Relaxed structures: AgGaSe2

In AgGaSe2, every Ag atom was replaced by Li or Au. Each began in the structure of AgGaSe2, and the atoms and the lattice relaxed within its symmetry.

AgGaSe2 (P-4m2), relaxed in PBEsol+D3(BJ) (VASP):
{"group": "P-4m2", "cell": {"a": 3.914, "c": 6.146}, "sites": [["Ag", "1a", 0, 0, 0], ["Ga", "1c", 0.5, 0.5, 0.5], ["Se", "2g", 0, 0.5, 0.2688]]}

AgGaSe2 (P-4m2), relaxed in r2SCAN+D4 (VASP):
{"group": "P-4m2", "cell": {"a": 3.937, "c": 6.318}, "sites": [["Ag", "1a", 0, 0, 0], ["Ga", "1c", 0.5, 0.5, 0.5], ["Se", "2g", 0, 0.5, 0.2747]]}

LiGaSe2 (P-4m2), relaxed in PBEsol (our DFT code):
{"group": "P-4m2", "cell": {"a": 3.891, "c": 5.999}, "sites": [["Ga", "1c", 0.5, 0.5, 0.5], ["Li", "1a", 0, 0, 0], ["Se", "2g", 0, 0.5, 0.259]]}

LiGaSe2 (P-4m2), relaxed in PBEsol+D3(BJ) (VASP):
{"group": "P-4m2", "cell": {"a": 3.85, "c": 5.897}, "sites": [["Ga", "1c", 0.5, 0.5, 0.5], ["Li", "1a", 0, 0, 0], ["Se", "2g", 0, 0.5, 0.2554]]}

LiGaSe2 (P-4m2), relaxed in r2SCAN+D4 (VASP):
{"group": "P-4m2", "cell": {"a": 3.889, "c": 6.004}, "sites": [["Ga", "1c", 0.5, 0.5, 0.5], ["Li", "1a", 0, 0, 0], ["Se", "2g", 0, 0.5, 0.2599]]}

AuGaSe2 (P-4m2), unstable to distortion according to a learned potential, relaxed in PBEsol (our DFT code):
{"group": "P-4m2", "cell": {"a": 4.021, "c": 6.001}, "sites": [["Au", "1a", 0, 0, 0], ["Ga", "1c", 0.5, 0.5, 0.5], ["Se", "2g", 0, 0.5, 0.2635]]}

AuGaSe2 (P-4m2), unstable to distortion according to a learned potential, relaxed in PBEsol+D3(BJ) (VASP):
{"group": "P-4m2", "cell": {"a": 3.971, "c": 5.969}, "sites": [["Au", "1a", 0, 0, 0], ["Ga", "1c", 0.5, 0.5, 0.5], ["Se", "2g", 0, 0.5, 0.2641]]}

AuGaSe2 (P-4m2), unstable to distortion according to a learned potential, relaxed in r2SCAN+D4 (VASP):
{"group": "P-4m2", "cell": {"a": 3.982, "c": 6.126}, "sites": [["Au", "1a", 0, 0, 0], ["Ga", "1c", 0.5, 0.5, 0.5], ["Se", "2g", 0, 0.5, 0.2685]]}

AuGaSe2 (P-4m2), held on the lattice of AgGaSe2, relaxed in r2SCAN (our DFT code):
{"group": "P-4m2", "cell": {"a": 3.954, "c": 6.352}, "sites": [["Au", "1a", 0, 0, 0], ["Ga", "1c", 0.5, 0.5, 0.5], ["Se", "2g", 0, 0.5, 0.2704]]}

AuGaSe2 (P-4m2), held on the lattice of AgGaSe2, relaxed in PBEsol (our DFT code):
{"group": "P-4m2", "cell": {"a": 3.965, "c": 6.183}, "sites": [["Au", "1a", 0, 0, 0], ["Ga", "1c", 0.5, 0.5, 0.5], ["Se", "2g", 0, 0.5, 0.2647]]}

AuGaSe2 (P-4m2), held on the lattice of AgGaSe2, relaxed in PBEsol+D3(BJ) (VASP):
{"group": "P-4m2", "cell": {"a": 3.914, "c": 6.146}, "sites": [["Au", "1a", 0, 0, 0], ["Ga", "1c", 0.5, 0.5, 0.5], ["Se", "2g", 0, 0.5, 0.2651]]}

AuGaSe2 (P-4m2), held on the lattice of AgGaSe2, relaxed in r2SCAN+D4 (VASP):
{"group": "P-4m2", "cell": {"a": 3.937, "c": 6.318}, "sites": [["Au", "1a", 0, 0, 0], ["Ga", "1c", 0.5, 0.5, 0.5], ["Se", "2g", 0, 0.5, 0.2699]]}
